Relaxed structures: Ga5AlP6

In Ga5AlP6, every P atom was replaced by N or As. Each began in the structure of Ga5AlP6, and the atoms and the lattice relaxed within its symmetry.

Ga5AlAs6 (P3m1), relaxed in PBE (VASP):
{"group": "P3m1", "cell": {"a": 4.051, "c": 20.027}, "sites": [["Al", "1a", 0, 0, 0.4996], ["As", "1a", 0, 0, 0.2916], ["As", "1a", 0, 0, 0.6241], ["As", "1a", 0, 0, 0.9579], ["As", "1c", "2/3", "1/3", 0.1248], ["As", "1c", "2/3", "1/3", 0.4585], ["As", "1c", "2/3", "1/3", 0.7912], ["Ga", "1a", 0, 0, 0.1668], ["Ga", "1a", 0, 0, 0.8332], ["Ga", "1c", "2/3", "1/3", 0.3337], ["Ga", "1c", "2/3", "1/3", 0.6665], ["Ga", "1c", "2/3", "1/3", 0]]}

Ga5AlAs6 (P3m1), held on the lattice of Ga5AlP6, relaxed in PBE (VASP):
{"group": "P3m1", "cell": {"a": 3.882, "c": 19.185}, "sites": [["Al", "1a", 0, 0, 0.4996], ["As", "1a", 0, 0, 0.2914], ["As", "1a", 0, 0, 0.6242], ["As", "1a", 0, 0, 0.9579], ["As", "1c", "2/3", "1/3", 0.1247], ["As", "1c", "2/3", "1/3", 0.4582], ["As", "1c", "2/3", "1/3", 0.7913], ["Ga", "1a", 0, 0, 0.1668], ["Ga", "1a", 0, 0, 0.8334], ["Ga", "1c", "2/3", "1/3", 0.0001], ["Ga", "1c", "2/3", "1/3", 0.3336], ["Ga", "1c", "2/3", "1/3", 0.6668]]}
